Relaxed structures: GeC3O8

Biaxial strain was applied to GeC3O8 in the (001) plane. Positive strain is tensile. Indices refer to the conventional cell of the ordered crystal (C2). The atoms and the rest of the lattice relaxed, so that the only stress is the imposed one.

GeC3O8 (C2), +1.5% biaxial strain in the (001) plane, relaxed in r2SCAN (VASP):
{"group": "C2", "cell": {"a": 6.008, "b": 5.995, "c": 6.016, "beta": 90.16}, "sites": [["C", "2a", 0, 0.3138, 0], ["C", "4c", 0.1823, 0.9933, 0.22], ["Ge", "2b", 0, 0.6979, 0.5], ["O", "4c", 0.0389, 0.818, 0.2375], ["O", "4c", 0.0458, 0.197, 0.1908], ["O", "4c", 0.1794, 0.4716, 0.9601], ["O", "4c", 0.2198, 0.5144, 0.5725]]}

GeC3O8 (C2), +1.5% biaxial strain in the (001) plane, relaxed in PBEsol (GPAW):
{"group": "C2", "cell": {"a": 5.984, "b": 5.966, "c": 6.057, "beta": 90.39}, "sites": [["C", "2a", 0, 0.3146, 0], ["C", "4c", 0.182, 0.9932, 0.2188], ["Ge", "2b", 0, 0.7016, 0.5], ["O", "4c", 0.0378, 0.8166, 0.2329], ["O", "4c", 0.0468, 0.1978, 0.1898], ["O", "4c", 0.1788, 0.473, 0.9591], ["O", "4c", 0.222, 0.5112, 0.573]]}

GeC3O8 (C2), +3% biaxial strain in the (001) plane, relaxed in r2SCAN (VASP):
{"group": "C2", "cell": {"a": 6.097, "b": 6.083, "c": 5.952, "beta": 90.21}, "sites": [["C", "2a", 0, 0.3107, 0], ["C", "4c", 0.1855, 0.9926, 0.2209], ["Ge", "2b", 0, 0.6965, 0.5], ["O", "4c", 0.0426, 0.821, 0.2384], ["O", "4c", 0.0485, 0.196, 0.1913], ["O", "4c", 0.1772, 0.4701, 0.9597], ["O", "4c", 0.2178, 0.5167, 0.5707]]}

GeC3O8 (C2), +3% biaxial strain in the (001) plane, relaxed in PBEsol (GPAW):
{"group": "C2", "cell": {"a": 6.073, "b": 6.055, "c": 5.995, "beta": 90.47}, "sites": [["C", "2a", 0, 0.3115, 0], ["C", "4c", 0.1853, 0.9926, 0.2197], ["Ge", "2b", 0, 0.7002, 0.5], ["O", "4c", 0.0417, 0.8197, 0.2336], ["O", "4c", 0.0497, 0.1968, 0.1901], ["O", "4c", 0.1764, 0.4715, 0.9584], ["O", "4c", 0.2199, 0.5136, 0.5711]]}

GeC3O8 (C2), +4.5% biaxial strain in the (001) plane, relaxed in r2SCAN (VASP):
{"group": "C2", "cell": {"a": 6.186, "b": 6.172, "c": 5.894, "beta": 90.32}, "sites": [["C", "2a", 0, 0.3071, 0], ["C", "4c", 0.1891, 0.9915, 0.2218], ["Ge", "2b", 0, 0.6962, 0.5], ["O", "4c", 0.0467, 0.8238, 0.2393], ["O", "4c", 0.0509, 0.1951, 0.1915], ["O", "4c", 0.1753, 0.4687, 0.9591], ["O", "4c", 0.2157, 0.5192, 0.569]]}

GeC3O8 (C2), +4.5% biaxial strain in the (001) plane, relaxed in PBEsol (GPAW):
{"group": "C2", "cell": {"a": 6.161, "b": 6.143, "c": 5.937, "beta": 90.56}, "sites": [["C", "2a", 0, 0.308, 0], ["C", "4c", 0.1888, 0.9917, 0.2207], ["Ge", "2b", 0, 0.6992, 0.5], ["O", "4c", 0.0457, 0.8225, 0.2345], ["O", "4c", 0.0524, 0.1959, 0.1903], ["O", "4c", 0.1742, 0.4701, 0.9575], ["O", "4c", 0.2181, 0.5161, 0.5691]]}

GeC3O8 (C2), +4.5% biaxial strain in the (001) plane, other dimensions held, relaxed in r2SCAN (VASP):
{"group": "C2", "cell": {"a": 6.186, "b": 6.172, "c": 6.081, "beta": 90.09}, "sites": [["C", "2a", 0, 0.3042, 0], ["C", "4c", 0.192, 0.9916, 0.221], ["Ge", "2b", 0, 0.7008, 0.5], ["O", "4c", 0.0504, 0.8232, 0.2442], ["O", "4c", 0.0519, 0.1935, 0.1866], ["O", "4c", 0.175, 0.4657, 0.9566], ["O", "4c", 0.213, 0.5234, 0.5762]]}

GeC3O8 (C2), +4.5% biaxial strain in the (001) plane, other dimensions held, relaxed in PBEsol (GPAW):
{"group": "C2", "cell": {"a": 6.161, "b": 6.143, "c": 6.123, "beta": 90.22}, "sites": [["C", "2a", 0, 0.3051, 0], ["C", "4c", 0.1915, 0.9919, 0.22], ["Ge", "2b", 0, 0.7034, 0.5], ["O", "4c", 0.0492, 0.8219, 0.2397], ["O", "4c", 0.0531, 0.1943, 0.1854], ["O", "4c", 0.1739, 0.4672, 0.9552], ["O", "4c", 0.2158, 0.5205, 0.5762]]}
